Relaxed structures: MgAl2S4

Biaxial strain was applied to MgAl2S4 in the (010) plane. Positive strain is tensile. The atoms and the rest of the lattice relaxed, so that the only stress is the imposed one.

MgAl2S4 (Pnma), +0.75% biaxial strain in the (010) plane, relaxed in PBEsol (VASP):
{"group": "Pnma", "cell": {"a": 12.574, "b": 7.157, "c": 5.953}, "sites": [["Al", "4a", 0, 0, 0], ["Al", "4c", 0.0847, 0.75, 0.5897], ["Mg", "4c", 0.2352, 0.25, 0.4997], ["S", "4c", 0.0743, 0.25, 0.2285], ["S", "4c", 0.0846, 0.75, 0.2122], ["S", "8d", 0.1583, 0.5027, 0.7618]]}

MgAl2S4 (Pnma), +1.5% biaxial strain in the (010) plane, relaxed in PBEsol (VASP):
{"group": "Pnma", "cell": {"a": 12.668, "b": 7.123, "c": 5.998}, "sites": [["Al", "4a", 0, 0, 0], ["Al", "4c", 0.0845, 0.75, 0.5893], ["Mg", "4c", 0.2358, 0.25, 0.499], ["S", "4c", 0.0735, 0.25, 0.2289], ["S", "4c", 0.0847, 0.75, 0.2127], ["S", "8d", 0.1578, 0.5022, 0.7619]]}

MgAl2S4 (Pnma), +2.25% biaxial strain in the (010) plane, relaxed in PBEsol (VASP):
{"group": "Pnma", "cell": {"a": 12.762, "b": 7.092, "c": 6.042}, "sites": [["Al", "4a", 0, 0, 0], ["Al", "4c", 0.0842, 0.75, 0.589], ["Mg", "4c", 0.2364, 0.25, 0.4986], ["S", "4c", 0.0727, 0.25, 0.2291], ["S", "4c", 0.0846, 0.75, 0.2132], ["S", "8d", 0.1573, 0.5019, 0.762]]}

MgAl2S4 (Pnma), +2.25% biaxial strain in the (010) plane, other dimensions held, relaxed in PBEsol (VASP):
{"group": "Pnma", "cell": {"a": 12.762, "b": 7.194, "c": 6.042}, "sites": [["Al", "4a", 0, 0, 0], ["Al", "4c", 0.084, 0.75, 0.5896], ["Mg", "4c", 0.2359, 0.25, 0.5006], ["S", "4c", 0.0729, 0.25, 0.2279], ["S", "4c", 0.0842, 0.75, 0.2134], ["S", "8d", 0.157, 0.5039, 0.7618]]}
